Relaxed structures: Al8P5As3

The P and As atoms of Al8P5As3 were arranged in different patterns on the sites that they share. All patterns used one cell of 16 atoms with 8 of these sites, and the atoms and the lattice relaxed.

Al8P5As3 (Amm2), Amm2 order with 38% unlike pairs, relaxed in HSE06 (our DFT code):
{"group": "Amm2", "cell": {"a": 3.928, "b": 7.856, "c": 22.184}, "sites": [["Al", "2a", 0, 0, 0.0035], ["Al", "2a", 0, 0, 0.2504], ["Al", "2a", 0, 0, 0.4998], ["Al", "2a", 0, 0, 0.7484], ["Al", "4e", 0.5, 0.2442, 0.1278], ["Al", "4e", 0.5, 0.248, 0.8712], ["As", "2b", 0.5, 0, 0.5648], ["As", "4d", 0, 0.2469, 0.9364], ["P", "2b", 0.5, 0, 0.0647], ["P", "2b", 0.5, 0, 0.3113], ["P", "2b", 0.5, 0, 0.8093], ["P", "4d", 0, 0.2475, 0.1886]]}

Al8P5As3 (Amm2), Amm2 order with 38% unlike pairs, relaxed in PBEsol (GPAW):
{"group": "Amm2", "cell": {"a": 3.93, "b": 7.86, "c": 22.177}, "sites": [["Al", "2a", 0, 0, 0.0036], ["Al", "2a", 0, 0, 0.2505], ["Al", "2a", 0, 0, 0.4997], ["Al", "2a", 0, 0, 0.7483], ["Al", "4e", 0.5, 0.244, 0.1279], ["Al", "4e", 0.5, 0.2478, 0.871], ["As", "2b", 0.5, 0, 0.5649], ["As", "4d", 0, 0.2467, 0.9364], ["P", "2b", 0.5, 0, 0.0647], ["P", "2b", 0.5, 0, 0.3113], ["P", "2b", 0.5, 0, 0.8091], ["P", "4d", 0, 0.2474, 0.1886]]}

Al8P5As3 (Amm2), Amm2 order with 38% unlike pairs, relaxed in r2SCAN (our DFT code):
{"group": "Amm2", "cell": {"a": 3.928, "b": 7.856, "c": 22.185}, "sites": [["Al", "2a", 0, 0, 0.0033], ["Al", "2a", 0, 0, 0.2504], ["Al", "2a", 0, 0, 0.4998], ["Al", "2a", 0, 0, 0.7485], ["Al", "4e", 0.5, 0.2444, 0.1277], ["Al", "4e", 0.5, 0.2481, 0.8713], ["As", "2b", 0.5, 0, 0.5647], ["As", "4d", 0, 0.2471, 0.9364], ["P", "2b", 0.5, 0, 0.0646], ["P", "2b", 0.5, 0, 0.3113], ["P", "2b", 0.5, 0, 0.8094], ["P", "4d", 0, 0.2476, 0.1886]]}

Al8P5As3 (Amm2), Amm2 order with 38% unlike pairs, relaxed in SOGGA11 (VASP):
{"group": "Amm2", "cell": {"a": 3.92, "b": 7.843, "c": 22.115}, "sites": [["Al", "2a", 0, 0, 0.0038], ["Al", "2a", 0, 0, 0.2509], ["Al", "2a", 0, 0, 0.4996], ["Al", "2a", 0, 0, 0.7479], ["Al", "4e", 0.5, 0.2436, 0.1279], ["Al", "4e", 0.5, 0.2473, 0.8709], ["As", "2b", 0.5, 0, 0.565], ["As", "4d", 0, 0.2462, 0.9363], ["P", "2b", 0.5, 0, 0.0648], ["P", "2b", 0.5, 0, 0.3115], ["P", "2b", 0.5, 0, 0.8087], ["P", "4d", 0, 0.2468, 0.1887]]}

Al8P5As3 (Amm2), Amm2 order with 54% unlike pairs, relaxed in HSE06 (our DFT code):
{"group": "Amm2", "cell": {"a": 3.927, "b": 7.855, "c": 22.187}, "sites": [["Al", "2b", 0.5, 0, 0.1248], ["Al", "2b", 0.5, 0, 0.3798], ["Al", "2b", 0.5, 0, 0.6269], ["Al", "2b", 0.5, 0, 0.8763], ["Al", "4d", 0, 0.2441, 0.504], ["Al", "4d", 0, 0.2478, 0.2562], ["As", "2a", 0, 0, 0.19], ["As", "2a", 0, 0, 0.6921], ["As", "2a", 0, 0, 0.9412], ["P", "2a", 0, 0, 0.441], ["P", "4e", 0.5, 0.2471, 0.3172], ["P", "4e", 0.5, 0.2474, 0.5649]]}

Al8P5As3 (Amm2), Amm2 order with 54% unlike pairs, relaxed in PBEsol (GPAW):
{"group": "Amm2", "cell": {"a": 3.929, "b": 7.859, "c": 22.18}, "sites": [["Al", "2b", 0.5, 0, 0.1246], ["Al", "2b", 0.5, 0, 0.3799], ["Al", "2b", 0.5, 0, 0.6269], ["Al", "2b", 0.5, 0, 0.8762], ["Al", "4d", 0, 0.2438, 0.504], ["Al", "4d", 0, 0.2476, 0.2563], ["As", "2a", 0, 0, 0.1898], ["As", "2a", 0, 0, 0.6922], ["As", "2a", 0, 0, 0.9412], ["P", "2a", 0, 0, 0.4409], ["P", "4e", 0.5, 0.2469, 0.3172], ["P", "4e", 0.5, 0.2473, 0.5649]]}

Al8P5As3 (Amm2), Amm2 order with 54% unlike pairs, relaxed in r2SCAN (our DFT code):
{"group": "Amm2", "cell": {"a": 3.928, "b": 7.855, "c": 22.188}, "sites": [["Al", "2b", 0.5, 0, 0.1249], ["Al", "2b", 0.5, 0, 0.3798], ["Al", "2b", 0.5, 0, 0.627], ["Al", "2b", 0.5, 0, 0.8764], ["Al", "4d", 0, 0.2443, 0.504], ["Al", "4d", 0, 0.2479, 0.2561], ["As", "2a", 0, 0, 0.19], ["As", "2a", 0, 0, 0.6921], ["As", "2a", 0, 0, 0.9411], ["P", "2a", 0, 0, 0.441], ["P", "4e", 0.5, 0.2473, 0.3171], ["P", "4e", 0.5, 0.2476, 0.565]]}

Al8P5As3 (Amm2), Amm2 order with 54% unlike pairs, relaxed in SOGGA11 (VASP):
{"group": "Amm2", "cell": {"a": 3.92, "b": 7.842, "c": 22.116}, "sites": [["Al", "2b", 0.5, 0, 0.124], ["Al", "2b", 0.5, 0, 0.3801], ["Al", "2b", 0.5, 0, 0.6272], ["Al", "2b", 0.5, 0, 0.8761], ["Al", "4d", 0, 0.2433, 0.504], ["Al", "4d", 0, 0.2469, 0.2565], ["As", "2a", 0, 0, 0.1895], ["As", "2a", 0, 0, 0.6926], ["As", "2a", 0, 0, 0.9413], ["P", "2a", 0, 0, 0.4408], ["P", "4e", 0.5, 0.2465, 0.3173], ["P", "4e", 0.5, 0.2466, 0.5648]]}

Al8P5As3 (Pm), relaxed in HSE06 (our DFT code):
{"group": "Pm", "cell": {"a": 7.856, "b": 3.927, "c": 11.765, "beta": 109.5}, "sites": [["Al", "1a", 0.0127, 0, 0.0138], ["Al", "1a", 0.2493, 0, 0.5024], ["Al", "1a", 0.495, 0, 0.0023], ["Al", "1a", 0.7547, 0, 0.5053], ["Al", "1b", 0.1216, 0.5, 0.7595], ["Al", "1b", 0.3776, 0.5, 0.2624], ["Al", "1b", 0.6342, 0.5, 0.7523], ["Al", "1b", 0.883, 0.5, 0.2582], ["As", "1a", 0.6964, 0, 0.8823], ["As", "1b", 0.3133, 0.5, 0.6323], ["As", "1b", 0.5638, 0.5, 0.1323], ["P", "1a", 0.1852, 0, 0.882], ["P", "1a", 0.4424, 0, 0.3841], ["P", "1a", 0.9398, 0, 0.3801], ["P", "1b", 0.0707, 0.5, 0.1362], ["P", "1b", 0.8168, 0.5, 0.6277]]}

Al8P5As3 (Pm), relaxed in PBEsol (GPAW):
{"group": "Pm", "cell": {"a": 7.86, "b": 3.929, "c": 11.762, "beta": 109.52}, "sites": [["Al", "1a", 0.0131, 0, 0.0143], ["Al", "1a", 0.249, 0, 0.5024], ["Al", "1a", 0.4946, 0, 0.002], ["Al", "1a", 0.7549, 0, 0.5051], ["Al", "1b", 0.1212, 0.5, 0.7596], ["Al", "1b", 0.3778, 0.5, 0.2627], ["Al", "1b", 0.6346, 0.5, 0.7521], ["Al", "1b", 0.883, 0.5, 0.2581], ["As", "1a", 0.6968, 0, 0.8824], ["As", "1b", 0.3132, 0.5, 0.6326], ["As", "1b", 0.5636, 0.5, 0.1322], ["P", "1a", 0.1847, 0, 0.8819], ["P", "1a", 0.4426, 0, 0.3843], ["P", "1a", 0.9396, 0, 0.3798], ["P", "1b", 0.071, 0.5, 0.1364], ["P", "1b", 0.8169, 0.5, 0.6273]]}

Al8P5As3 (Pm), relaxed in r2SCAN (our DFT code):
{"group": "Pm", "cell": {"a": 7.857, "b": 3.928, "c": 11.766, "beta": 109.5}, "sites": [["Al", "1a", 0.0123, 0, 0.0135], ["Al", "1a", 0.2494, 0, 0.5026], ["Al", "1a", 0.4954, 0, 0.0026], ["Al", "1a", 0.7547, 0, 0.5053], ["Al", "1b", 0.1219, 0.5, 0.7594], ["Al", "1b", 0.3776, 0.5, 0.2621], ["Al", "1b", 0.634, 0.5, 0.7525], ["Al", "1b", 0.8829, 0.5, 0.2582], ["As", "1a", 0.6961, 0, 0.8823], ["As", "1b", 0.3134, 0.5, 0.6322], ["As", "1b", 0.5639, 0.5, 0.1323], ["P", "1a", 0.1855, 0, 0.882], ["P", "1a", 0.4423, 0, 0.384], ["P", "1a", 0.9398, 0, 0.3801], ["P", "1b", 0.0705, 0.5, 0.136], ["P", "1b", 0.8168, 0.5, 0.6279]]}

Al8P5As3 (Pm), relaxed in SOGGA11 (VASP):
{"group": "Pm", "cell": {"a": 7.843, "b": 3.92, "c": 11.728, "beta": 109.53}, "sites": [["Al", "1a", 0.0008, 0, 0.0148], ["Al", "1a", 0.2542, 0, 0.5027], ["Al", "1a", 0.5073, 0, 0.0014], ["Al", "1a", 0.7495, 0, 0.5046], ["Al", "1b", 0.1166, 0.5, 0.7518], ["Al", "1b", 0.3747, 0.5, 0.2574], ["Al", "1b", 0.6396, 0.5, 0.7599], ["Al", "1b", 0.8853, 0.5, 0.2634], ["As", "1a", 0.1848, 0, 0.8826], ["As", "1b", 0.3202, 0.5, 0.6332], ["As", "1b", 0.5691, 0.5, 0.132], ["P", "1a", 0.4398, 0, 0.3792], ["P", "1a", 0.6976, 0, 0.8818], ["P", "1a", 0.9423, 0, 0.385], ["P", "1b", 0.065, 0.5, 0.1367], ["P", "1b", 0.8097, 0.5, 0.6266]]}
